Relaxed structures: Ti3Zn2Ga

In Ti3Zn2Ga, every Ga atom was replaced by Al, Si or Ge. Each began in the structure of Ti3Zn2Ga, and the atoms and the lattice relaxed within its symmetry.

Ti3Zn2Ga (P4/mmm), relaxed in LDA (GPAW):
{"group": "P4/mmm", "cell": {"a": 2.754, "c": 11.38}, "sites": [["Ga", "1d", 0.5, 0.5, 0.5], ["Ti", "1a", 0, 0, 0], ["Ti", "2g", 0, 0, 0.3327], ["Zn", "2h", 0.5, 0.5, 0.1656]]}

Ti3Zn2Ga (P4/mmm), relaxed in SOGGA (VASP):
{"group": "P4/mmm", "cell": {"a": 2.779, "c": 11.513}, "sites": [["Ga", "1d", 0.5, 0.5, 0.5], ["Ti", "1a", 0, 0, 0], ["Ti", "2g", 0, 0, 0.3337], ["Zn", "2h", 0.5, 0.5, 0.166]]}

Ti3Zn2Ga (P4/mmm), relaxed in LAK (VASP):
{"group": "P4/mmm", "cell": {"a": 2.876, "c": 11.565}, "sites": [["Ga", "1d", 0.5, 0.5, 0.5], ["Ti", "1a", 0, 0, 0], ["Ti", "2g", 0, 0, 0.3332], ["Zn", "2h", 0.5, 0.5, 0.1655]]}

Ti3Zn2Al (P4/mmm), relaxed in PBEsol (our DFT code):
{"group": "P4/mmm", "cell": {"a": 2.79, "c": 11.654}, "sites": [["Al", "1d", 0.5, 0.5, 0.5], ["Ti", "1a", 0, 0, 0], ["Ti", "2g", 0, 0, 0.3298], ["Zn", "2h", 0.5, 0.5, 0.1641]]}

Ti3Zn2Al (P4/mmm), relaxed in LDA (GPAW):
{"group": "P4/mmm", "cell": {"a": 2.756, "c": 11.521}, "sites": [["Al", "1d", 0.5, 0.5, 0.5], ["Ti", "1a", 0, 0, 0], ["Ti", "2g", 0, 0, 0.3288], ["Zn", "2h", 0.5, 0.5, 0.1637]]}

Ti3Zn2Al (P4/mmm), relaxed in SOGGA (VASP):
{"group": "P4/mmm", "cell": {"a": 2.786, "c": 11.633}, "sites": [["Al", "1d", 0.5, 0.5, 0.5], ["Ti", "1a", 0, 0, 0], ["Ti", "2g", 0, 0, 0.3295], ["Zn", "2h", 0.5, 0.5, 0.164]]}

Ti3Zn2Al (P4/mmm), relaxed in LAK (VASP):
{"group": "P4/mmm", "cell": {"a": 2.865, "c": 11.749}, "sites": [["Al", "1d", 0.5, 0.5, 0.5], ["Ti", "1a", 0, 0, 0], ["Ti", "2g", 0, 0, 0.3317], ["Zn", "2h", 0.5, 0.5, 0.1639]]}

Ti3Zn2Si (P4/mmm), relaxed in PBEsol (our DFT code):
{"group": "P4/mmm", "cell": {"a": 2.723, "c": 11.754}, "sites": [["Si", "1d", 0.5, 0.5, 0.5], ["Ti", "1a", 0, 0, 0], ["Ti", "2g", 0, 0, 0.3447], ["Zn", "2h", 0.5, 0.5, 0.1699]]}

Ti3Zn2Si (P4/mmm), relaxed in LDA (GPAW):
{"group": "P4/mmm", "cell": {"a": 2.693, "c": 11.611}, "sites": [["Si", "1d", 0.5, 0.5, 0.5], ["Ti", "1a", 0, 0, 0], ["Ti", "2g", 0, 0, 0.3427], ["Zn", "2h", 0.5, 0.5, 0.1694]]}

Ti3Zn2Si (P4/mmm), relaxed in SOGGA (VASP):
{"group": "P4/mmm", "cell": {"a": 2.715, "c": 11.746}, "sites": [["Si", "1d", 0.5, 0.5, 0.5], ["Ti", "1a", 0, 0, 0], ["Ti", "2g", 0, 0, 0.3448], ["Zn", "2h", 0.5, 0.5, 0.1702]]}

Ti3Zn2Si (P4/mmm), relaxed in LAK (VASP):
{"group": "P4/mmm", "cell": {"a": 2.776, "c": 12.051}, "sites": [["Si", "1d", 0.5, 0.5, 0.5], ["Ti", "1a", 0, 0, 0], ["Ti", "2g", 0, 0, 0.3484], ["Zn", "2h", 0.5, 0.5, 0.1699]]}

Ti3Zn2Ge (P4/mmm), spin-polarized, relaxed in PBEsol (our DFT code):
{"group": "P4/mmm", "cell": {"a": 2.764, "c": 11.722}, "sites": [["Ge", "1d", 0.5, 0.5, 0.5], ["Ti", "1a", 0, 0, 0], ["Ti", "2g", 0, 0, 0.3336], ["Zn", "2h", 0.5, 0.5, 0.1664]]}

Ti3Zn2Ge (P4/mmm), spin-polarized, relaxed in LDA (GPAW):
{"group": "P4/mmm", "cell": {"a": 2.733, "c": 11.571}, "sites": [["Ge", "1d", 0.5, 0.5, 0.5], ["Ti", "1a", 0, 0, 0], ["Ti", "2g", 0, 0, 0.3323], ["Zn", "2h", 0.5, 0.5, 0.1658]]}

Ti3Zn2Ge (P4/mmm), spin-polarized, relaxed in SOGGA (VASP):
{"group": "P4/mmm", "cell": {"a": 2.758, "c": 11.699}, "sites": [["Ge", "1d", 0.5, 0.5, 0.5], ["Ti", "1a", 0, 0, 0], ["Ti", "2g", 0, 0, 0.334], ["Zn", "2h", 0.5, 0.5, 0.1665]]}

Ti3Zn2Ge (P4/mmm), spin-polarized, relaxed in LAK (VASP) (doubtful):
{"group": "P4/mmm", "cell": {"a": 2.857, "c": 11.864}, "sites": [["Ge", "1d", 0.5, 0.5, 0.5], ["Ti", "1a", 0, 0, 0], ["Ti", "2g", 0, 0, 0.336], ["Zn", "2h", 0.5, 0.5, 0.1688]]}

Ti3Zn2Si (P4/mmm), held on the lattice of Ti3Zn2Ga, relaxed in r2SCAN (our DFT code):
{"group": "P4/mmm", "cell": {"a": 2.813, "c": 11.564}, "sites": [["Si", "1d", 0.5, 0.5, 0.5], ["Ti", "1a", 0, 0, 0], ["Ti", "2g", 0, 0, 0.3446], ["Zn", "2h", 0.5, 0.5, 0.1691]]}

Ti3Zn2Si (P4/mmm), held on the lattice of Ti3Zn2Ga, relaxed in PBEsol (our DFT code):
{"group": "P4/mmm", "cell": {"a": 2.785, "c": 11.529}, "sites": [["Si", "1d", 0.5, 0.5, 0.5], ["Ti", "1a", 0, 0, 0], ["Ti", "2g", 0, 0, 0.3445], ["Zn", "2h", 0.5, 0.5, 0.1693]]}

Ti3Zn2Si (P4/mmm), held on the lattice of Ti3Zn2Ga, relaxed in LDA (GPAW):
{"group": "P4/mmm", "cell": {"a": 2.754, "c": 11.379}, "sites": [["Si", "1d", 0.5, 0.5, 0.5], ["Ti", "1a", 0, 0, 0], ["Ti", "2g", 0, 0, 0.3428], ["Zn", "2h", 0.5, 0.5, 0.1688]]}

Ti3Zn2Si (P4/mmm), held on the lattice of Ti3Zn2Ga, relaxed in SOGGA (VASP):
{"group": "P4/mmm", "cell": {"a": 2.78, "c": 11.51}, "sites": [["Si", "1d", 0.5, 0.5, 0.5], ["Ti", "1a", 0, 0, 0], ["Ti", "2g", 0, 0, 0.3446], ["Zn", "2h", 0.5, 0.5, 0.1695]]}

Ti3Zn2Si (P4/mmm), held on the lattice of Ti3Zn2Ga, relaxed in LAK (VASP):
{"group": "P4/mmm", "cell": {"a": 2.873, "c": 11.602}, "sites": [["Si", "1d", 0.5, 0.5, 0.5], ["Ti", "1a", 0, 0, 0], ["Ti", "2g", 0, 0, 0.346], ["Zn", "2h", 0.5, 0.5, 0.1688]]}
